Relaxed structures: HfGeO4

Films of HfGeO4 with (100) faces were cut to different thicknesses. Each has the bulk's composition, and bare surfaces. Indices refer to the conventional cell of the ordered crystal (Cmmm). The in-plane lattice was held at the bulk's, and all atoms relaxed.

The (100) surface of HfGeO4 (Cmmm), 6.5 Å film, relaxed in PBEsol (GPAW):
12
Lattice="3.0498 0 0 0 6.6523 0 0 0 18.967" pbc="T T F"
O 0 3.326 6.337
Hf 1.525 3.326 7.528
O 1.525 1.185 7.768
O 1.525 5.467 7.768
Ge 0 0 8.118
O 0 3.326 9.073
O 0 0 9.894
Ge 0 3.326 10.849
O 1.525 2.141 11.199
O 1.525 4.511 11.199
Hf 1.525 0 11.439
O 0 0 12.63

The (100) surface of HfGeO4 (Cmmm), 9.7 Å film, relaxed in PBEsol (GPAW):
18
Lattice="3.0498 0 0 0 6.6523 0 0 0 22.2169" pbc="T T F"
O 0 3.326 6.522
O 1.525 1.172 7.659
Hf 1.525 3.326 7.727
O 1.525 5.481 7.659
Ge 0 0 7.915
O 0 3.326 9.242
O 0 0 9.727
Hf 1.525 0 11.108
O 1.525 2.061 11.108
Ge 0 3.326 11.108
O 1.525 4.591 11.108
O 0 0 12.49
O 0 3.326 12.975
Ge 0 0 14.302
Hf 1.525 3.326 14.489
O 1.525 1.172 14.558
O 1.525 5.481 14.558
O 0 3.326 15.695

The (100) surface of HfGeO4 (Cmmm), 13.0 Å film, relaxed in PBEsol (GPAW):
24
Lattice="3.0498 0 0 0 6.6523 0 0 0 25.4669" pbc="T T F"
O 0 3.326 6.398
Hf 1.525 3.326 7.599
O 1.525 1.175 7.709
O 1.525 5.478 7.709
Ge 0 0 8.004
O 0 3.326 9.12
O 0 0 9.803
Ge 0 3.326 10.947
O 1.525 2.087 11.061
O 1.525 4.565 11.061
Hf 1.525 0 11.234
O 0 0 12.555
O 0 3.326 12.912
Hf 1.525 3.326 14.233
O 1.525 1.239 14.406
O 1.525 5.413 14.406
Ge 0 0 14.52
O 0 3.326 15.664
O 0 0 16.347
Ge 0 3.326 17.463
O 1.525 2.152 17.758
O 1.525 4.501 17.758
Hf 1.525 0 17.868
O 0 0 19.069
